Relaxed structures: BaZnF4

Hydrostatic pressure was applied to BaZnF4. The atoms and the lattice relaxed at each pressure.

BaZnF4 (R-3m), at 5 GPa, relaxed in PBEsol (GPAW) (doubtful):
{"group": "R-3m", "cell": {"a": 4.039, "c": 17.85}, "sites": [["Ba", "3b", 0, 0, 0.5], ["F", "6c", 0, 0, 0.1093], ["F", "6c", 0, 0, 0.3565], ["Zn", "3a", 0, 0, 0]]}

BaZnF4 (R-3m), at 10 GPa, relaxed in PBEsol (GPAW) (doubtful):
{"group": "R-3m", "cell": {"a": 3.977, "c": 17.623}, "sites": [["Ba", "3b", 0, 0, 0.5], ["F", "6c", 0, 0, 0.1097], ["F", "6c", 0, 0, 0.3555], ["Zn", "3a", 0, 0, 0]]}

BaZnF4 (R-3m), at 15 GPa, relaxed in PBEsol (GPAW):
{"group": "R-3m", "cell": {"a": 4.112, "c": 14.846}, "sites": [["Ba", "3b", 0, 0, 0.5], ["F", "6c", 0, 0, 0.1224], ["F", "6c", 0, 0, 0.3061], ["Zn", "3a", 0, 0, 0]]}
